MgZrPd (P4/nmm)

MgZrPd was derived from MgTiPd (P21/m) by replacing Ti by Zr.

Method
The DFT code relaxed the cell in r2SCAN, with the DFT code's soft PAW datasets, plane waves to 500 eV, Gaussian smearing of 0.1 eV. A copy was also relaxed with PBEsol and the machine-learned potential PET-OMat-S.

Computing times, on virtual CPUs of a shared Intel Xeon server
Method | k-points | One run
r2SCAN | 12×12×4 | 2.7 min on 1 CPU
PBEsol | 12×12×4 | 2.1 min on 1 CPU
r2SCAN (second run) | 12×12×4 | 2.3 min on 1 CPU
HISS | 10×10×3 | 2.5 min on 4 CPUs
PET-OMat-S | n/a | under 1 s on 1 CPU
One run is the wall time to compute the 6-atom cell from scratch, at fixed geometry with those k-points, plus any analysis of its bands, orbitals and charges, which differs between methods.

The density of states is a broadened average over interpolated bands, and can be 20% or more from the value at the Fermi level itself.

Properties
Formation energy (eV/atom): r2SCAN gives −0.532, PBEsol gives −0.521, PET-OMat-S gives −0.527
Volume per atom (Å³): r2SCAN gives 18.80, PBEsol gives 18.42, PET-OMat-S gives 19.08
Bulk modulus (GPa): PBEsol gives 87, PET-OMat-S gives 79
Density of states at E_F (states/eV per atom): r2SCAN gives 0.49, PBEsol gives 0.50
Shear modulus (GPa): PBEsol gives 45, PET-OMat-S gives 38
Debye temperature from elasticity (K): PBEsol gives 326, PET-OMat-S gives 302
Highest phonon at Γ (cm⁻¹): r2SCAN gives 289, PBEsol gives 288, PET-OMat-S gives 273

It has no band gap in r2SCAN. It has none in HISS either. The force field EAM disagrees on the shear modulus, giving 19 GPa.

Stability
At 0 K, r2SCAN finds no imaginary vibration at the zone centre.

Structure
The crystal is tetragonal (P4/nmm). Its primitive cell in extended XYZ format, in Å:
6
Lattice="3.3209 0 0.2288 0 3.3287 0 -0.6997 0 10.1578" pbc="T T T"
Mg 0.764 2.497 1.017
Mg 1.857 0.832 9.37
Zr 0.55 2.497 4.132
Zr 2.072 0.832 6.255
Pd 0.298 2.497 7.789
Pd 2.324 0.832 2.598